Relaxed structures: BaZn2

In BaZn2, one Ba atom in 8 was replaced by Ca, Sr or La. All runs used one cell of 24 atoms, in which the atoms and the lattice relaxed.

BaZn2 (Imma), relaxed in HSE06:
{"group": "Imma", "cell": {"a": 5.089, "b": 8.226, "c": 7.72}, "sites": [["Ba", "4e", 0, 0.25, 0.9396], ["Zn", "8h", 0, 0.081, 0.3428]]}

Ca substituting for Ba in BaZn2 (Imma), 1 in 8, relaxed in r2SCAN:
24
Lattice="-2.6054 -7.574 4.2175 -2.6054 7.574 4.2175 -4.2292 0 -8.4384" pbc="T T T"
Ba -6.18 -1.419 -5.274
Zn -4.936 3.152 -4.505
Zn -3.909 0.665 -3.87
Zn -6.283 4.502 -2.474
Zn -6.328 -3.072 -2.401
Zn -5.156 6.815 -1.811
Zn -5.231 -0.759 -1.691
Ba -4.049 2.404 -1.087
Ba -4.088 -5.17 -1.025
Zn -7.664 3.085 -0.364
Zn -2.981 -0.759 -0.301
Zn -6.522 0.669 0.342
Zn -1.854 -3.072 0.362
Ca -5.371 -2.188 1.053
Ba -0.651 1.41 1.054
Ba -5.371 5.158 1.053
Zn -4.229 -6.909 1.758
Zn -4.22 0.669 1.764
Zn -3.201 -4.422 2.393
Zn -3.078 3.085 2.469
Zn -5.512 -0.759 3.796
Zn -4.415 -3.072 4.506
Ba -3.257 1.409 5.272
Ba -4.562 -1.419 7.379

Ca substituting for Ba in BaZn2 (Imma), 1 in 8, relaxed in PBEsol:
24
Lattice="-2.5413 -7.4903 4.1147 -2.5413 7.4903 4.1147 -4.1923 0 -8.274" pbc="T T T"
Zn -4.861 3.123 -4.423
Zn -3.873 0.621 -3.814
Zn -6.211 -3.059 -2.391
Zn -6.19 4.433 -2.426
Zn -5.104 6.766 -1.783
Zn -5.148 -0.723 -1.707
Ba -8.617 -1.398 -1.061
Ba -3.981 2.378 -1.086
Ba -4.024 -5.112 -1.016
Zn -7.525 3.071 -0.385
Zn -2.9 -0.725 -0.319
Zn -1.815 -3.057 0.324
Zn -6.417 0.671 0.3
Ca -5.273 -2.161 1.006
Ba -0.635 1.387 1.029
Ba -5.273 5.074 1.006
Zn -4.131 -6.87 1.712
Zn -4.128 0.671 1.712
Zn -3.143 -4.368 2.321
Zn -3.021 3.071 2.398
Ba -1.928 -1.398 3.074
Zn -5.398 -0.723 3.72
Zn -4.335 -3.059 4.404
Ba -3.177 1.388 5.143

Ca substituting for Ba in BaZn2 (Imma), 1 in 8, relaxed in HSE06:
24
Lattice="-2.6271 -7.7771 4.2552 -2.6271 7.7771 4.2552 -4.2878 0 -8.5281" pbc="T T T"
Zn -4.985 3.253 -4.55
Zn -3.976 0.648 -3.927
Zn -6.337 4.604 -2.483
Zn -6.371 -3.172 -2.431
Zn -5.239 7.025 -1.839
Zn -5.303 -0.753 -1.736
Ba -8.869 -1.493 -1.07
Ba -4.088 2.443 -1.114
Ba -4.14 -5.334 -1.031
Zn -7.727 3.188 -0.366
Zn -2.989 -0.752 -0.307
Zn -1.891 -3.173 0.338
Zn -6.609 0.681 0.325
Ca -5.428 -2.242 1.055
Ba -0.657 1.482 1.064
Ba -5.428 5.317 1.055
Zn -4.252 -7.129 1.781
Zn -4.246 0.681 1.785
Zn -3.244 -4.524 2.405
Zn -3.129 3.188 2.476
Ba -1.986 -1.493 3.18
Zn -5.552 -0.753 3.846
Zn -4.484 -3.172 4.541
Ba -3.284 1.482 5.319

Sr substituting for Ba in BaZn2 (Imma), 1 in 8, relaxed in r2SCAN:
{"group": "Fmm2", "cell": {"a": 9.998, "b": 16.133, "c": 15.151}, "sites": [["Ba", "4a", 0, 0, 0.466], ["Ba", "8b", 0.25, 0.25, 0.2178], ["Ba", "8c", 0, 0.2499, 0.0317], ["Ba", "8d", 0.2486, 0, 0.7822], ["Sr", "4a", 0, 0, 0.975], ["Zn", "8c", 0, 0.0835, 0.6704], ["Zn", "8c", 0, 0.0841, 0.1715], ["Zn", "8c", 0, 0.1623, 0.8304], ["Zn", "8c", 0, 0.168, 0.3282], ["Zn", "16e", 0.2475, 0.1648, 0.9224], ["Zn", "16e", 0.2475, 0.083, 0.0763]]}

Sr substituting for Ba in BaZn2 (Imma), 1 in 8, relaxed in PBEsol:
{"group": "Fmm2", "cell": {"a": 9.74, "b": 15.883, "c": 15.01}, "sites": [["Ba", "4a", 0, 0, 0.4653], ["Ba", "8b", 0.25, 0.25, 0.2179], ["Ba", "8c", 0, 0.2491, 0.032], ["Ba", "8d", 0.2483, 0, 0.7821], ["Sr", "4a", 0, 0, 0.9747], ["Zn", "8c", 0, 0.0846, 0.6682], ["Zn", "8c", 0, 0.0852, 0.1706], ["Zn", "8c", 0, 0.1615, 0.8316], ["Zn", "8c", 0, 0.1668, 0.3299], ["Zn", "16e", 0.2485, 0.0843, 0.0781], ["Zn", "16e", 0.2486, 0.1641, 0.9208]]}

Sr substituting for Ba in BaZn2 (Imma), 1 in 8, relaxed in HSE06:
{"group": "Fmm2", "cell": {"a": 10.086, "b": 16.341, "c": 15.533}, "sites": [["Ba", "4a", 0, 0, 0.0318], ["Ba", "8b", 0.25, 0.25, 0.2801], ["Ba", "8c", 0, 0.2494, 0.4703], ["Ba", "8d", 0.2482, 0, 0.7195], ["Sr", "4a", 0, 0, 0.5243], ["Zn", "8c", 0, 0.0848, 0.831], ["Zn", "8c", 0, 0.0854, 0.3298], ["Zn", "8c", 0, 0.1613, 0.6685], ["Zn", "8c", 0, 0.1665, 0.1705], ["Zn", "16e", 0.2476, 0.0844, 0.4222], ["Zn", "16e", 0.248, 0.1635, 0.5789]]}

La substituting for Ba in BaZn2 (Imma), 1 in 8, relaxed in r2SCAN:
{"group": "Fmm2", "cell": {"a": 10.055, "b": 16.076, "c": 14.962}, "sites": [["Ba", "4a", 0, 0, 0.4743], ["Ba", "8b", 0.25, 0.25, 0.2169], ["Ba", "8c", 0, 0.2393, 0.5331], ["Ba", "8d", 0.2422, 0, 0.2832], ["La", "4a", 0, 0, 0.9702], ["Zn", "8c", 0, 0.0822, 0.6803], ["Zn", "8c", 0, 0.0867, 0.1622], ["Zn", "8c", 0, 0.1613, 0.8335], ["Zn", "8c", 0, 0.1677, 0.3253], ["Zn", "16e", 0.2373, 0.1661, 0.9232], ["Zn", "16e", 0.2377, 0.0822, 0.0734]]}

La substituting for Ba in BaZn2 (Imma), 1 in 8, relaxed in PBEsol:
{"group": "Fmm2", "cell": {"a": 9.76, "b": 15.854, "c": 14.806}, "sites": [["Ba", "4a", 0, 0, 0.0324], ["Ba", "8b", 0.25, 0.25, 0.2834], ["Ba", "8c", 0, 0.245, 0.9667], ["Ba", "8d", 0.2481, 0, 0.2166], ["La", "4a", 0, 0, 0.5247], ["Zn", "8c", 0, 0.084, 0.8279], ["Zn", "8c", 0, 0.0859, 0.3333], ["Zn", "8c", 0, 0.1591, 0.6667], ["Zn", "8c", 0, 0.1676, 0.1716], ["Zn", "16e", 0.243, 0.1647, 0.5786], ["Zn", "16e", 0.2448, 0.0829, 0.424]]}

La substituting for Ba in BaZn2 (Imma), 1 in 8, relaxed in HSE06:
{"group": "Fmm2", "cell": {"a": 10.095, "b": 16.279, "c": 15.371}, "sites": [["Ba", "4a", 0, 0, 0.4715], ["Ba", "8b", 0.25, 0.25, 0.2196], ["Ba", "8c", 0, 0.2443, 0.5304], ["Ba", "8d", 0.2477, 0, 0.281], ["La", "4a", 0, 0, 0.9786], ["Zn", "8c", 0, 0.0852, 0.6728], ["Zn", "8c", 0, 0.0871, 0.1647], ["Zn", "8c", 0, 0.1578, 0.8342], ["Zn", "8c", 0, 0.167, 0.3281], ["Zn", "16e", 0.2412, 0.1635, 0.9215], ["Zn", "16e", 0.2437, 0.0834, 0.0757]]}
